Relaxed structures: Rh5NiAl4

One point defect at a time was put into Rh5NiAl4: Al vacancy (8-fold site); Rh vacancy (site 1 of 3). The perfect cell has 40 atoms. Its lattice was held, and the atoms relaxed.

A neutral Al vacancy (8-fold site) in Rh5NiAl4 (P4/mmm), 40-atom cell, spin-polarized, relaxed in r2SCAN:
{"group": "I4mm", "cell": {"a": 5.946, "c": 29.564}, "sites": [["Al", "2a", 0, 0, 0.0999], ["Al", "2a", 0, 0, 0.2982], ["Al", "2a", 0, 0, 0.4017], ["Al", "2a", 0, 0, 0.6015], ["Al", "2a", 0, 0, 0.6993], ["Al", "2a", 0, 0, 0.7974], ["Al", "2a", 0, 0, 0.9015], ["Al", "4b", 0, 0.5, 0.0995], ["Al", "4b", 0, 0.5, 0.1995], ["Al", "4b", 0, 0.5, 0.299], ["Al", "4b", 0, 0.5, 0.4017], ["Ni", "2a", 0, 0, 0.001], ["Ni", "2a", 0, 0, 0.5003], ["Ni", "4b", 0, 0.5, 0.0005], ["Rh", "8c", 0.2481, 0.2481, 0.1504], ["Rh", "8c", 0.2487, 0.2487, 0.2494], ["Rh", "8c", 0.249, 0.249, 0.5499], ["Rh", "8c", 0.2494, 0.2494, 0.9505], ["Rh", "8c", 0.2499, 0.2499, 0.8498]]}

A neutral Al vacancy (8-fold site) in Rh5NiAl4 (P4/mmm), 40-atom cell, spin-polarized, relaxed in PBEsol:
{"group": "I4mm", "cell": {"a": 5.937, "c": 29.403}, "sites": [["Al", "2a", 0, 0, 0.0995], ["Al", "2a", 0, 0, 0.2983], ["Al", "2a", 0, 0, 0.4021], ["Al", "2a", 0, 0, 0.6009], ["Al", "2a", 0, 0, 0.6992], ["Al", "2a", 0, 0, 0.7976], ["Al", "2a", 0, 0, 0.9021], ["Al", "4b", 0, 0.5, 0.0989], ["Al", "4b", 0, 0.5, 0.1993], ["Al", "4b", 0, 0.5, 0.2991], ["Al", "4b", 0, 0.5, 0.4023], ["Ni", "2a", 0, 0, 0.001], ["Ni", "2a", 0, 0, 0.5005], ["Ni", "4b", 0, 0.5, 0.0006], ["Rh", "8c", 0.2479, 0.2479, 0.1502], ["Rh", "8c", 0.2485, 0.2485, 0.2493], ["Rh", "8c", 0.2492, 0.2492, 0.5495], ["Rh", "8c", 0.2498, 0.2498, 0.8499], ["Rh", "8c", 0.2498, 0.2498, 0.9509]]}

A neutral Rh vacancy (site 1 of 3) in Rh5NiAl4 (P4/mmm), 40-atom cell, spin-polarized, relaxed in r2SCAN:
{"group": "I4/mmm", "cell": {"a": 5.946, "c": 29.564}, "sites": [["Al", "16m", 0.2454, 0.2454, 0.4503], ["Al", "16m", 0.2498, 0.2498, 0.1521], ["Ni", "8f", 0.25, 0.25, 0.25], ["Rh", "2a", 0, 0, 0], ["Rh", "4c", 0, 0.5, 0], ["Rh", "4e", 0, 0, 0.0995], ["Rh", "4e", 0, 0, 0.2001], ["Rh", "4e", 0, 0, 0.2988], ["Rh", "4e", 0, 0, 0.3993], ["Rh", "8g", 0, 0.5, 0.0991], ["Rh", "8g", 0, 0.5, 0.2]]}

A neutral Rh vacancy (site 1 of 3) in Rh5NiAl4 (P4/mmm), 40-atom cell, spin-polarized, relaxed in PBEsol:
{"group": "I4/mmm", "cell": {"a": 5.937, "c": 29.403}, "sites": [["Al", "16m", 0.2452, 0.2452, 0.4502], ["Al", "16m", 0.2496, 0.2496, 0.1527], ["Ni", "8f", 0.25, 0.25, 0.25], ["Rh", "2a", 0, 0, 0], ["Rh", "4c", 0, 0.5, 0], ["Rh", "4e", 0, 0, 0.0997], ["Rh", "4e", 0, 0, 0.2007], ["Rh", "4e", 0, 0, 0.2981], ["Rh", "4e", 0, 0, 0.3989], ["Rh", "8g", 0, 0.5, 0.0993], ["Rh", "8g", 0, 0.5, 0.2006]]}
